Relaxed structures: GeSiCSn

In GeSiCSn at 4.5 GPa, every Si atom was replaced by Nb, Ta or Pb. Each began in the structure of GeSiCSn, and the atoms and the lattice relaxed at 4.5 GPa within its symmetry.

GeNbCSn (Pmm2), at 4.5 GPa, relaxed in PBEsol (VASP):
{"group": "Pmm2", "cell": {"a": 3.168, "b": 3.673, "c": 6.353}, "sites": [["C", "1b", 0, 0.5, 0.778], ["Ge", "1c", 0.5, 0, 0.2503], ["Nb", "1a", 0, 0, 0.9197], ["Sn", "1d", 0.5, 0.5, 0.552]]}

GeTaCSn (Pmm2), at 4.5 GPa, relaxed in PBEsol (VASP):
{"group": "Pmm2", "cell": {"a": 3.17, "b": 3.668, "c": 6.352}, "sites": [["C", "1b", 0, 0.5, 0.7775], ["Ge", "1c", 0.5, 0, 0.2503], ["Sn", "1d", 0.5, 0.5, 0.5515], ["Ta", "1a", 0, 0, 0.9207]]}

GePbCSn (Pmm2), at 4.5 GPa, relaxed in PBEsol (VASP):
{"group": "Pmm2", "cell": {"a": 3.677, "b": 4.071, "c": 5.821}, "sites": [["C", "1b", 0, 0.5, 0.7445], ["Ge", "1c", 0.5, 0, 0.2732], ["Pb", "1a", 0, 0, 0.9439], ["Sn", "1d", 0.5, 0.5, 0.5384]]}
